Computed properties of Ti2GaSi (P63/mmc)

This crystal was derived from Ti2GaC (P63/mmc) by replacing C by Si.

Method
Quantum ESPRESSO relaxed the cell in PBEsol, with PseudoDojo 0.4.1 norm-conserving PBEsol pseudopotentials, cutoffs of 80 Ry for the orbitals and 320 Ry for the density, and Gaussian smearing of 0.1 eV. A copy was also relaxed with the machine-learned potential PET-OMAD-S and r2SCAN (VASP).

Computing times, on virtual CPUs of a shared server
Method | k-points | One run
PBEsol (Quantum ESPRESSO) | 15×15×3 | 2.5 min on 8 CPUs
r2SCAN (VASP) | 15×15×3 | not given
PET-OMAD-S | n/a | under 1 s on 1 CPU
One run is the wall time to compute the 8-atom cell from scratch, at fixed geometry with those k-points, plus any analysis of its bands, orbitals and charges, which differs between methods.

A machine-learned potential finds that this structure, once disturbed, distorts and gains at least 168 meV per atom. The density of states is a broadened average over interpolated bands, and can be 20% or more from the value at the Fermi level itself.

Properties
Property | Method and value
Formation energy (eV/atom) | PBEsol gives −0.343, PET-OMAD-S gives −0.330, r2SCAN gives −0.326
Volume per atom (Å³) | PBEsol gives 16.70, PET-OMAD-S gives 16.47, r2SCAN gives 17.15
Bulk modulus (GPa) | PET-OMAD-S gives 104
Density of states at E_F (states/eV per atom) | PBEsol gives 0.58, r2SCAN gives 0.53

It has no band gap in PBEsol, and the states at the Fermi level are mainly Ti d.

Stability
At 0 K, local-orbital PBEsol in the program SIESTA finds no imaginary vibration at the zone centre, though PET-OMAD-S finds it unstable, with imaginary vibration in a supercell of 32 atoms (down to 86i cm⁻¹).

Structure
data_Ti2GaSi
_symmetry_space_group_name_H-M 'P63/mmc'
_symmetry_Int_Tables_number 194
_cell_length_a 3.356
_cell_length_b 3.356
_cell_length_c 13.7
_cell_angle_alpha 90
_cell_angle_beta 90
_cell_angle_gamma 120
loop_
_atom_site_label
_atom_site_fract_x
_atom_site_fract_y
_atom_site_fract_z
Si1 0 0 0
Ti1 0.3333 0.6667 0.1104
Ga1 0.6667 0.3333 0.25